V2Zr3S3Se7 (P3m1)

This crystal was built from V2Pt3S3Se7 (P3m1; itself made from PtSe2 by substitution) by replacing Pt by Zr.

How was it computed?
Structure relaxed by rev-vdW-DF2 in the program VASP. Relaxed separately: r2SCAN+D3(BJ) (VASP).

Computing times, on virtual CPUs of a shared Intel Xeon server
Method | k-points | One run
rev-vdW-DF2 (VASP) | 10×10×1 | not given
v2-sregTM (VASP) | 10×10×1 | not given
r2SCAN+D3(BJ) (VASP) | 10×10×1 | not given
PBEsol+DMFT (w2dynamics) | 10×10×1 | 21 min on 8 CPUs
One run is the wall time to compute the 15-atom cell from scratch, at fixed geometry with those k-points, plus any analysis of its bands, orbitals and charges, which differs between methods. DMFT's k-points and times are for primitive cells, which can have fewer atoms, and one run covers its bands and all the iterations of its loop.

A machine-learned potential finds that this structure, once disturbed, distorts and gains at least 7 meV per atom. The formation energy's elemental references include the S8 molecule. The density of states is a broadened average over interpolated bands, and can be 20% or more from the value at the Fermi level itself. The spins were started parallel, and another order may lie lower.

Where are the atoms?
data_V2Zr3S3Se7
_symmetry_space_group_name_H-M 'P3m1'
_symmetry_Int_Tables_number 156
_cell_length_a 3.6
_cell_length_b 3.6
_cell_length_c 29.41
_cell_angle_alpha 90
_cell_angle_beta 90
_cell_angle_gamma 120
loop_
_atom_site_label
_atom_site_fract_x
_atom_site_fract_y
_atom_site_fract_z
S1 0.3333 0.6667 0.0445
S2 0.3333 0.6667 0.6519
S3 0.6667 0.3333 0.9574
V1 0 0 0.0009
V2 0 0 0.3981
Se1 0.6667 0.3333 0.1381
Se2 0.6667 0.3333 0.3484
Se3 0.3333 0.6667 0.2519
Se4 0.6667 0.3333 0.5445
Se5 0.3333 0.6667 0.4476
Se6 0.6667 0.3333 0.7497
Se7 0.3333 0.6667 0.8633
Zr1 0 0 0.1948
Zr2 0 0 0.6022
Zr3 0 0 0.8066

What does the calculation predict?
Property | rev-vdW-DF2 | r2SCAN+D3(BJ)
Formation energy (eV/atom) | −1.129 | −1.286
Spin moment per atom (μB) | 0.15 | 0.15
Volume per atom (Å³) | 22.00 | 22.43
Density of states within 0.4 eV of E_F (states/eV per atom) | 0.47 | 0.39

It has no band gap in rev-vdW-DF2, and the states at the Fermi level are mainly V d. Dynamical mean-field theory (PBEsol+DMFT in w2dynamics; U = 4.9 eV and J = 0.64 eV on V d; a static U of 3 eV on S p and 3 eV on Se p) describes the paramagnet at 600 K. Such results depend on U and J, and some true Mott insulators stay metals. The paramagnet is a metal whose quasiparticles are damped, so its mass enhancement is rough. It has a mass enhancement of 2.1 and unscreened d moments of up to 1.3 μB.